Relaxed structures: InGa7TeSe7

In InGa7TeSe7, one Se atom in 21 (site 3 of 7) was replaced by Cl or Sb. All runs used one cell of 48 atoms, in which the atoms and the lattice relaxed.

InGa7TeSe7 (P3m1), relaxed in r2SCAN+D3(BJ):
{"group": "P3m1", "cell": {"a": 3.828, "c": 32.55}, "sites": [["Ga", "1a", 0, 0, 0.0476], ["Ga", "1a", 0, 0, 0.4602], ["Ga", "1a", 0, 0, 0.5349], ["Ga", "1c", "2/3", "1/3", 0.2166], ["Ga", "1c", "2/3", "1/3", 0.2913], ["Ga", "1c", "2/3", "1/3", 0.704], ["Ga", "1c", "2/3", "1/3", 0.7784], ["In", "1a", 0, 0, 0.9674], ["Se", "1b", "1/3", "2/3", 0.1821], ["Se", "1b", "1/3", "2/3", 0.3256], ["Se", "1b", "1/3", "2/3", 0.6695], ["Se", "1c", "2/3", "1/3", 0.0821], ["Se", "1c", "2/3", "1/3", 0.4257], ["Se", "1c", "2/3", "1/3", 0.5692], ["Se", "1c", "2/3", "1/3", 0.9252], ["Te", "1b", "1/3", "2/3", 0.8202]]}

InGa7TeSe7 (P3m1), relaxed in r2SCAN+D4:
{"group": "P3m1", "cell": {"a": 3.831, "c": 32.684}, "sites": [["Ga", "1a", 0, 0, 0.0475], ["Ga", "1a", 0, 0, 0.4603], ["Ga", "1a", 0, 0, 0.5348], ["Ga", "1c", "2/3", "1/3", 0.2167], ["Ga", "1c", "2/3", "1/3", 0.2912], ["Ga", "1c", "2/3", "1/3", 0.704], ["Ga", "1c", "2/3", "1/3", 0.7781], ["In", "1a", 0, 0, 0.9676], ["Se", "1b", "1/3", "2/3", 0.1824], ["Se", "1b", "1/3", "2/3", 0.3254], ["Se", "1b", "1/3", "2/3", 0.6696], ["Se", "1c", "2/3", "1/3", 0.0819], ["Se", "1c", "2/3", "1/3", 0.426], ["Se", "1c", "2/3", "1/3", 0.5689], ["Se", "1c", "2/3", "1/3", 0.9256], ["Te", "1b", "1/3", "2/3", 0.8198]]}

Cl substituting for Se (site 3 of 7) in InGa7TeSe7 (P3m1), 1 in 21, spin-polarized, relaxed in r2SCAN+D3(BJ):
{"group": "P31m", "cell": {"a": 6.649, "c": 32.437}, "sites": [["Cl", "1a", 0, 0, 0.6758], ["Ga", "3c", 0, 0.3335, 0.0475], ["Ga", "3c", 0, 0.3336, 0.4601], ["Ga", "3c", 0, 0.3337, 0.5352], ["Ga", "3c", 0, 0.6386, 0.7045], ["Ga", "3c", 0, 0.6579, 0.7792], ["Ga", "3c", 0, 0.6667, 0.2911], ["Ga", "3c", 0, 0.6667, 0.216], ["In", "3c", 0, 0.3333, 0.967], ["Se", "1a", 0, 0, 0.1816], ["Se", "1a", 0, 0, 0.3254], ["Se", "2b", "1/3", "2/3", 0.1816], ["Se", "2b", "1/3", "2/3", 0.3254], ["Se", "2b", "1/3", "2/3", 0.6663], ["Se", "3c", 0, 0.6668, 0.4258], ["Se", "3c", 0, 0.6668, 0.9246], ["Se", "3c", 0, 0.6668, 0.0819], ["Se", "3c", 0, 0.6675, 0.5697], ["Te", "1a", 0, 0, 0.8178], ["Te", "2b", "1/3", "2/3", 0.8226]]}

Cl substituting for Se (site 3 of 7) in InGa7TeSe7 (P3m1), 1 in 21, spin-polarized, relaxed in rVV10:
{"group": "P31m", "cell": {"a": 6.817, "c": 32.233}, "sites": [["Cl", "1a", 0, 0, 0.6747], ["Ga", "3c", 0, 0.3336, 0.0486], ["Ga", "3c", 0, 0.3337, 0.4589], ["Ga", "3c", 0, 0.3338, 0.536], ["Ga", "3c", 0, 0.6382, 0.7032], ["Ga", "3c", 0, 0.6581, 0.7805], ["Ga", "3c", 0, 0.6666, 0.2922], ["Ga", "3c", 0, 0.6666, 0.2152], ["In", "3c", 0, 0.3334, 0.966], ["Se", "1a", 0, 0, 0.1799], ["Se", "1a", 0, 0, 0.3274], ["Se", "2b", "1/3", "2/3", 0.1799], ["Se", "2b", "1/3", "2/3", 0.3275], ["Se", "2b", "1/3", "2/3", 0.6633], ["Se", "3c", 0, 0.6669, 0.4237], ["Se", "3c", 0, 0.667, 0.0839], ["Se", "3c", 0, 0.667, 0.9228], ["Se", "3c", 0, 0.6678, 0.5713], ["Te", "1a", 0, 0, 0.8198], ["Te", "2b", "1/3", "2/3", 0.8248]]}

Sb substituting for Se (site 3 of 7) in InGa7TeSe7 (P3m1), 1 in 21, spin-polarized, relaxed in r2SCAN+D3(BJ):
{"group": "P31m", "cell": {"a": 6.678, "c": 32.202}, "sites": [["Ga", "3c", 0, 0.333, 0.5366], ["Ga", "3c", 0, 0.3331, 0.461], ["Ga", "3c", 0, 0.3334, 0.047], ["Ga", "3c", 0, 0.6583, 0.7028], ["Ga", "3c", 0, 0.6614, 0.7784], ["Ga", "3c", 0, 0.6667, 0.2918], ["Ga", "3c", 0, 0.6667, 0.2163], ["In", "3c", 0, 0.3335, 0.966], ["Sb", "1a", 0, 0, 0.6653], ["Se", "1a", 0, 0, 0.1819], ["Se", "1a", 0, 0, 0.3261], ["Se", "2b", "1/3", "2/3", 0.1819], ["Se", "2b", "1/3", "2/3", 0.3261], ["Se", "2b", "1/3", "2/3", 0.6702], ["Se", "3c", 0, 0.6665, 0.4265], ["Se", "3c", 0, 0.6667, 0.5708], ["Se", "3c", 0, 0.6667, 0.0817], ["Se", "3c", 0, 0.6668, 0.9239], ["Te", "1a", 0, 0, 0.8187], ["Te", "2b", "1/3", "2/3", 0.8215]]}

Sb substituting for Se (site 3 of 7) in InGa7TeSe7 (P3m1), 1 in 21, spin-polarized, relaxed in rVV10:
{"group": "P31m", "cell": {"a": 6.856, "c": 32.0}, "sites": [["Ga", "3c", 0, 0.3329, 0.5368], ["Ga", "3c", 0, 0.3331, 0.459], ["Ga", "3c", 0, 0.3334, 0.0484], ["Ga", "3c", 0, 0.6626, 0.7024], ["Ga", "3c", 0, 0.6628, 0.7803], ["Ga", "3c", 0, "2/3", 0.2928], ["Ga", "3c", 0, 0.6667, 0.2151], ["In", "3c", 0, 0.3335, 0.9652], ["Sb", "1a", 0, 0, 0.6627], ["Se", "1a", 0, 0, 0.1799], ["Se", "1a", 0, 0, 0.3279], ["Se", "2b", "1/3", "2/3", 0.1799], ["Se", "2b", "1/3", "2/3", 0.3279], ["Se", "2b", "1/3", "2/3", 0.6698], ["Se", "3c", 0, 0.6664, 0.4239], ["Se", "3c", 0, 0.6667, 0.0838], ["Se", "3c", 0, 0.6668, 0.5719], ["Se", "3c", 0, 0.6669, 0.9223], ["Te", "1a", 0, 0, 0.8216], ["Te", "2b", "1/3", "2/3", 0.8238]]}

Sb substituting for Se (site 3 of 7) in InGa7TeSe7 (P3m1), 1 in 21, spin-polarized, relaxed in r2SCAN+D4:
{"group": "P31m", "cell": {"a": 6.687, "c": 32.289}, "sites": [["Ga", "3c", 0, 0.333, 0.5366], ["Ga", "3c", 0, 0.3331, 0.4611], ["Ga", "3c", 0, 0.3334, 0.0469], ["Ga", "3c", 0, 0.6584, 0.7027], ["Ga", "3c", 0, 0.6617, 0.7782], ["Ga", "3c", 0, 0.6667, 0.2919], ["Ga", "3c", 0, 0.6667, 0.2165], ["In", "3c", 0, 0.3334, 0.966], ["Sb", "1a", 0, 0, 0.6654], ["Se", "1a", 0, 0, 0.1822], ["Se", "1a", 0, 0, 0.3261], ["Se", "2b", "1/3", "2/3", 0.1822], ["Se", "2b", "1/3", "2/3", 0.3261], ["Se", "2b", "1/3", "2/3", 0.6703], ["Se", "3c", 0, 0.6665, 0.4268], ["Se", "3c", 0, 0.6667, 0.0814], ["Se", "3c", 0, 0.6667, 0.5707], ["Se", "3c", 0, 0.6668, 0.9241], ["Te", "1a", 0, 0, 0.8181], ["Te", "2b", "1/3", "2/3", 0.8208]]}
